InB3N2Sb2 (P-4m2)

This crystal was derived from InGa3P2Sb2 (P-4m2; itself made from GaSb by substitution) by replacing Ga by B, then replacing P by N.

Our DFT code relaxed the cell in r2SCAN, with our DFT code's soft PAW datasets, plane waves to 500 eV, Gaussian smearing of 0.1 eV. A copy was also relaxed with the hybrid HSE06 (our DFT code), the machine-learned potential PET-MAD-S 1.6 and MS0 (VASP).

Computing times, on virtual CPUs of a shared AMD EPYC server
Method | k-points | One run
r2SCAN (our DFT code) | 11×11×4 | 65 s on 1 CPU
r2SCAN+SOC (our DFT code) | 11×11×4 | 1.7 min on 1 CPU
MS0 (VASP) | 11×11×4 | not given
HSE06 (our DFT code) | 9×9×3 | 86 s on 2 CPUs
PET-MAD-S 1.6 | n/a | under 1 s on 1 CPU
One run is the wall time to compute the 8-atom cell from scratch, at fixed geometry with those k-points, plus any analysis of its bands, orbitals and charges, which differs between methods.

A machine-learned potential finds that this structure, once disturbed, distorts and gains at least 347 meV per atom. HSE06 tends to make a metal's bands too wide and its moments too large, so a GGA is often nearer to measurement. MS0 is the first meta-GGA “made simple”. The density of states is a broadened average over interpolated bands, and can be 20% or more from the value at the Fermi level itself.

The crystal is tetragonal, P-4m2 (No. 115), with a = 3.422 Å, c = 9.718 Å. Its sites are N 2g (0, 1/2, 0.364); B 2e (0, 0, 0.284), 1b (1/2, 1/2, 0); In 1c (1/2, 1/2, 1/2); Sb 2g (1/2, 0, 0.141).

Property | Method and value
Formation energy (eV/atom) | r2SCAN gives 0.539, HSE06 gives 0.610, PET-MAD-S 1.6 gives 0.506, MS0 gives 0.611
Volume per atom (Å³) | r2SCAN gives 14.22, HSE06 gives 14.05, PET-MAD-S 1.6 gives 14.23, MS0 gives 14.34
Density of states at E_F (states/eV per atom) | r2SCAN gives 0.14, HSE06 gives 0.04, MS0 gives 0.10
Highest phonon at Γ (cm⁻¹) | r2SCAN gives 697, HSE06 gives 734, PET-MAD-S 1.6 gives 710

It has no band gap in r2SCAN. It has none in HSE06 either.

At 0 K, r2SCAN finds it unstable, with imaginary vibration at the zone centre (down to 570i cm⁻¹). In r2SCAN it is unstable against its elements.